Computed properties of BiHfZr2N4 (P2/m)

This crystal was built from ScHfZr2N4 (P2/m) by replacing Sc by Bi.

How was it computed?
We optimised the atoms and lattice with plane-wave PBEsol in our DFT code, keeping the symmetry. For comparison we relaxed it with the hybrid HSE06 (our DFT code) and vdW-DF3-opt1 (Quantum ESPRESSO).

Computing times, on virtual CPUs of a shared AMD EPYC server
Method | k-points | One run
PBEsol (our DFT code) | 7×12×7 | 61 s on 1 CPU
vdW-DF3-opt1 (Quantum ESPRESSO) | 7×12×7 | not given
HSE06 (our DFT code) | 6×10×6 | 62 s on 6 CPUs
One run is the wall time to compute the 8-atom cell from scratch, at fixed geometry with those k-points, plus any analysis of its bands, orbitals and charges, which differs between methods.

HSE06 tends to make a metal's bands too wide and its moments too large, so a GGA is often nearer to measurement. vdW-DF3-opt1 is a nonlocal van der Waals functional of the third generation, whose exchange and kernel were fitted together to molecular dimers. The density of states is a broadened average over interpolated bands, and can be 20% or more from the value at the Fermi level itself.

Where are the atoms?
The crystal is monoclinic, P2/m (No. 10), with a = 5.684 Å, b = 3.259 Å, c = 5.891 Å, β = 109.1°. Its sites are N 2m (0.248, 0, 0.726), 2n (0.266, 1/2, 0.289); Bi 1a (0, 0, 0); Zr 1e (1/2, 1/2, 0), 1g (1/2, 0, 1/2); Hf 1f (0, 1/2, 1/2).

What does the calculation predict?
Formation energy (eV/atom): PBEsol gives −1.047, HSE06 gives −0.900, vdW-DF3-opt1 gives −1.162
Volume per atom (Å³): PBEsol gives 12.89, HSE06 gives 13.16, vdW-DF3-opt1 gives 13.03
Bulk modulus (GPa): PBEsol gives 195
Density of states at E_F (states/eV per atom): PBEsol gives 0.34, HSE06 gives 0.29, vdW-DF3-opt1 gives 0.35
Shear modulus (GPa): PBEsol gives 102
Debye temperature from elasticity (K): PBEsol gives 450

It has no band gap in PBEsol, and the states at the Fermi level are mainly Zr d and N p. It has none in HSE06 either. r2SCAN in our DFT code has no result, as it relaxes the crystal to another structure. The machine-learned potential SevenNet-l3i5 has no result, as it relaxes the crystal to another structure.

What is known of its stability?
At 0 K, PBEsol finds no imaginary vibration at the zone centre, though HSE06 finds it unstable, with imaginary vibration at the zone centre (down to 99i cm⁻¹).